Mg3PdGa (Pmmn)

The starting structure is a calculated one from the Alexandria database (agm005780374).

How was it computed?
r2SCAN: meta-GGA DFT (our DFT code), gave the structure
HISS+SOC: hybrid DFT (our DFT code), at the r2SCAN geometry
PET-MAD-S 1.6: machine-learned potential, relaxed for itself
BEEF-vdW: plane-wave DFT (VASP), relaxed for itself

Computing times, on virtual CPUs of a shared AMD EPYC server
Method | k-points | One run
r2SCAN (our DFT code) | 7×4×6 | 88 s on 1 CPU
r2SCAN (VASP) | 7×4×6 | not given
BEEF-vdW (VASP) | 7×4×6 | not given
LAK (VASP) | 7×4×6 | not given
HSE06 (our DFT code) | 7×4×6 | 84 s on 6 CPUs
HISS+SOC (our DFT code) | 7×4×6 | 4.5 min on 16 CPUs
PET-MAD-S 1.6 | n/a | under 1 s on 1 CPU
One run is the wall time to compute the 10-atom cell from scratch, at fixed geometry with those k-points, plus any analysis of its bands, orbitals and charges, which differs between methods.

A machine-learned potential finds that this structure, once disturbed, distorts and gains at least 14 meV per atom. HISS+SOC tends to make a metal's bands too wide and its moments too large, so a GGA is often nearer to measurement. HISS is a doubly range-separated hybrid on PBE, with exact exchange only at middle range. BEEF-vdW is a GGA with nonlocal correlation for dispersion forces, fitted with surface chemistry in mind. The density of states is a broadened average over interpolated bands, and can be 20% or more from the value at the Fermi level itself. The k-mesh alone can make changes of about 3% in the density of states, so its trend here is hardly resolved.

What does the calculation predict?
Method | Formation energy (eV/atom) | Volume per atom (Å³) | Bulk modulus (GPa) | Density of states within 0.4 eV of E_F (states/eV per atom)
r2SCAN | −0.389 | 18.78 | n/a | 0.34
HISS+SOC | n/a | n/a | n/a | 0.30
PET-MAD-S 1.6 | −0.404 | 18.74 | 63 | n/a
BEEF-vdW | −0.365 | 19.46 | n/a | 0.34

It has no band gap in r2SCAN. It has none in HSE06 or HISS+SOC either.

What is known of its stability?
At 0 K, PET-MAD-S 1.6 finds no imaginary vibration in a supercell of 40 atoms.

Where are the atoms?
{"space_group": "Pmmn (No. 59, origin choice 1)", "abc_angstrom": [4.452, 7.871, 5.359], "angles": [90, 90, 90], "sites": [["Mg", "2a", 0, 0, 0.7556], ["Mg", "4e", 0, 0.1936, 0.268], ["Ga", "2b", 0.5, 0, 0.033], ["Pd", "2b", 0.5, 0, 0.4988]]}